Relaxed structures: GeSiO4

Films of GeSiO4 with (100) faces were cut to different thicknesses. Each has the bulk's composition, and bare surfaces. The in-plane lattice was held at the bulk's, and all atoms relaxed.

The (100) surface of GeSiO4 (P-421m), 4.3 Å film, relaxed in PBEsol (VASP):
12
Lattice="5.5806 0 0 0 4.305 0 0 0 16.8594" pbc="T T F"
O 0.647 0.684 6.417
O 3.641 0.758 6.459
Ge 2.136 0.235 7.306
Si 4.934 0.18 7.425
O 3.546 3.403 8.041
O 0.615 3.35 8.065
O 4.966 1.197 8.794
O 2.034 1.251 8.818
Si 0.647 2.333 9.434
Ge 3.445 2.387 9.553
O 4.934 2.836 10.442
O 1.939 2.91 10.401

The (100) surface of GeSiO4 (P-421m), 6.5 Å film, relaxed in PBEsol (VASP):
18
Lattice="5.5806 0 0 0 4.305 0 0 0 19.0119" pbc="T T F"
O 0.601 0.557 6.398
O 3.584 0.64 6.456
Ge 2.083 0.097 7.31
Si 4.898 0.08 7.417
O 0.634 3.309 8.131
O 3.553 3.349 8.089
O 4.951 1.234 8.705
O 2.024 1.275 8.73
Si 0.683 2.153 9.506
Ge 3.496 2.153 9.506
O 2.024 3.03 10.282
O 4.951 3.071 10.307
O 0.634 0.996 10.88
O 3.553 0.956 10.922
Si 4.898 4.225 11.595
Ge 2.083 4.208 11.702
O 0.601 3.748 12.614
O 3.584 3.665 12.556

The (100) surface of GeSiO4 (P-421m), 8.6 Å film, relaxed in PBEsol (VASP):
24
Lattice="5.5806 0 0 0 4.305 0 0 0 21.1645" pbc="T T F"
O 0.604 0.604 6.391
O 3.588 0.694 6.446
Ge 2.088 0.155 7.304
Si 4.899 0.136 7.411
O 0.635 3.373 8.139
O 3.554 3.41 8.089
O 2.027 1.333 8.722
O 4.951 1.294 8.691
Si 0.678 2.211 9.495
Ge 3.505 2.215 9.507
O 2.026 3.029 10.31
O 4.948 3.07 10.337
O 0.632 0.918 10.828
O 3.555 0.877 10.854
Ge 2.076 0.062 11.658
Si 4.903 0.059 11.67
O 3.553 3.486 12.442
O 0.629 3.446 12.474
O 4.945 1.221 13.026
O 2.027 1.258 13.076
Si 0.682 2.288 13.753
Ge 3.493 2.307 13.86
O 1.993 2.847 14.718
O 4.977 2.757 14.774
